Relaxed structures: PdNiZn5

In PdNiZn5, one Zn atom in 20 (14-fold site) was replaced by Al or Au. All runs used one cell of 28 atoms, in which the atoms and the lattice relaxed.

PdNiZn5 (P4/mmm), relaxed in PBEsol:
{"group": "P4/mmm", "cell": {"a": 3.997, "c": 6.126}, "sites": [["Ni", "1a", 0, 0, 0], ["Pd", "1d", 0.5, 0.5, 0.5], ["Zn", "1b", 0, 0, 0.5], ["Zn", "4i", 0, 0.5, 0.2158]]}

Al substituting for Zn (14-fold site) in PdNiZn5 (P4/mmm), 1 in 20, relaxed in PBEsol:
{"group": "I4/mmm", "cell": {"a": 7.999, "c": 12.278}, "sites": [["Al", "2a", 0, 0, 0], ["Ni", "4d", 0, 0.5, 0.25], ["Ni", "4e", 0, 0, 0.2539], ["Pd", "8h", 0.2413, 0.2413, 0], ["Zn", "2b", 0, 0, 0.5], ["Zn", "4c", 0, 0.5, 0], ["Zn", "16n", 0, 0.2506, 0.1465], ["Zn", "16n", 0, 0.2506, 0.3615]]}

Au substituting for Zn (14-fold site) in PdNiZn5 (P4/mmm), 1 in 20, relaxed in PBEsol:
{"group": "I4/mmm", "cell": {"a": 8.082, "c": 12.101}, "sites": [["Au", "2a", 0, 0, 0], ["Ni", "4d", 0, 0.5, 0.25], ["Ni", "4e", 0, 0, 0.2438], ["Pd", "8h", 0.2423, 0.2423, 0.5], ["Zn", "2b", 0, 0, 0.5], ["Zn", "4c", 0, 0.5, 0], ["Zn", "16n", 0, 0.2478, 0.3551], ["Zn", "16n", 0, 0.2537, 0.1396]]}
